Crystal record: MgCo6Si5Ge (P-6m2)

This crystal was modelled from MgCo6Ge6 (P6/mmm) by replacing 83.3% of the Ge by Si in an ordered pattern.

How was it computed?
The DFT code relaxed the cell in PBEsol, with the DFT code's soft PAW datasets, plane waves to 420 eV, Gaussian smearing of 0.1 eV. A copy was also relaxed with the machine-learned potential PET-OMat-S and r2SCAN.

Computing times, on virtual CPUs of a shared Intel Xeon (Granite Rapids) server
Method | k-points | One run
PBEsol | 8×8×4 | 90 s on 1 CPU
r2SCAN | 8×8×4 | 68 s on 1 CPU
PET-OMat-S | n/a | under 1 s on 1 CPU
One run is the wall time to compute the 13-atom cell from scratch, at fixed geometry with those k-points, plus any analysis of its bands, orbitals and charges, which differs between methods.

A machine-learned potential finds that this structure, once disturbed, distorts and gains at least 8 meV per atom. The density of states is a broadened average over interpolated bands, and can be 20% or more from the value at the Fermi level itself. The properties listed below are for a state with no moment on Co.

What does the calculation predict?
Property | PBEsol | PET-OMat-S | r2SCAN
Formation energy (eV/atom) | −0.505 | −0.397 | −0.294
Volume per atom (Å³) | 11.76 | 12.14 | 11.81
Bulk modulus (GPa) | n/a | 177 | n/a
Density of states within 0.4 eV of E_F (states/eV per atom) | 0.48 | n/a | 0.39

It has no band gap in PBEsol, and the states at the Fermi level are mainly Co d.

What is known of its stability?
At 0 K, PET-OMat-S finds it unstable, with imaginary vibration at the zone centre (down to 116i cm⁻¹).

Where are the atoms?
data_MgCo6Si5Ge
_symmetry_space_group_name_H-M 'P-6m2'
_symmetry_Int_Tables_number 187
_cell_length_a 4.868
_cell_length_b 4.868
_cell_length_c 7.448
_cell_angle_alpha 90
_cell_angle_beta 90
_cell_angle_gamma 120
loop_
_atom_site_label
_atom_site_fract_x
_atom_site_fract_y
_atom_site_fract_z
Mg1 0 0 0
Co1 0.0017 0.5009 0.2466
Ge1 0.6667 0.3333 0.5
Si1 0.3333 0.6667 0.5
Si2 0.6667 0.3333 0
Si3 0 0 0.3404
Si4 0.3333 0.6667 0